Relaxed structures: Sb2Te3

The amount of Br in a sheet of Sb2Te3 was varied, by putting it in place of one Te atom (6-fold site) in cells of 35, 20 and 10 atoms. In each cell the atoms and the in-plane lattice relaxed.

Br substituting for Te (6-fold site) in a sheet of Sb2Te3, 4.76% Br, relaxed in PBE (VASP):
35
Lattice="8.7035 7.5375 0 -10.8794 3.7687 0 0 0 20.3511" pbc="T T F"
Te -4.307 2.514 6.538
Te 0.012 2.538 6.477
Te -6.548 6.242 6.538
Te -2.199 6.319 6.538
Te 2.176 6.281 6.53
Te 6.499 6.278 6.477
Te 0.017 10.027 6.477
Sb -2.204 1.277 8.096
Sb -8.671 5.039 8.096
Sb -2.18 8.759 8.096
Sb 0.028 5.025 8.219
Sb 4.338 5.05 8.219
Sb 2.162 8.769 8.219
Sb -4.352 5.025 8.308
Br 0 0 10.176
Te -6.532 3.766 10.189
Te -2.171 3.766 10.189
Te 2.176 3.764 10.162
Te -4.352 7.543 10.189
Te -0.004 7.54 10.162
Te 4.356 7.54 10.162
Sb 2.176 6.281 12.043
Sb -4.337 2.537 12.132
Sb -6.513 6.257 12.132
Sb -2.204 6.281 12.132
Sb 0.004 2.547 12.255
Sb 6.495 6.268 12.255
Sb 0.028 10.029 12.255
Te -4.352 5.025 13.822
Te 0.024 4.987 13.813
Te 4.373 5.064 13.813
Te 2.131 8.792 13.813
Te -2.193 1.279 13.874
Te -8.675 5.028 13.874
Te -2.187 8.768 13.874

Br substituting for Te (6-fold site) in a sheet of Sb2Te3, 8.33% Br, spin-polarized, relaxed in PBE (VASP):
20
Lattice="-4.3435 -7.5231 0 8.6869 0 0 0 0 20.3511" pbc="T T F"
Te 4.343 -5.006 6.493
Te 2.18 -1.258 6.493
Te 6.507 -1.258 6.493
Te 0 -5.015 6.557
Sb -2.163 -6.264 8.153
Sb 2.163 -6.264 8.153
Sb 0 -2.517 8.153
Sb 4.343 -2.508 8.216
Te -2.172 -3.762 10.176
Te 2.172 -3.762 10.176
Br 0 0 10.176
Te 4.343 0 10.176
Sb 0 -5.015 12.135
Sb 4.343 -5.006 12.199
Sb 2.18 -1.259 12.199
Sb 6.507 -1.259 12.199
Te 4.343 -2.508 13.795
Te -2.164 -6.265 13.858
Te 2.164 -6.265 13.858
Te 0 -2.517 13.858

Br substituting for Te (6-fold site) in a sheet of Sb2Te3, 16.7% Br, relaxed in PBE (VASP):
10
Lattice="6.6482 -3.8383 0 2.1486 3.7214 0 0 0 20.3511" pbc="T T F"
Te 6.622 -1.342 6.504
Te 2.291 -1.323 6.551
Sb 2.258 1.177 8.101
Sb 4.48 -2.587 8.194
Te 4.398 -0.058 10.176
Br 0 0 10.176
Sb 2.168 -1.252 12.157
Sb 6.538 -1.294 12.251
Te 4.357 -2.516 13.8
Te 2.175 1.225 13.848
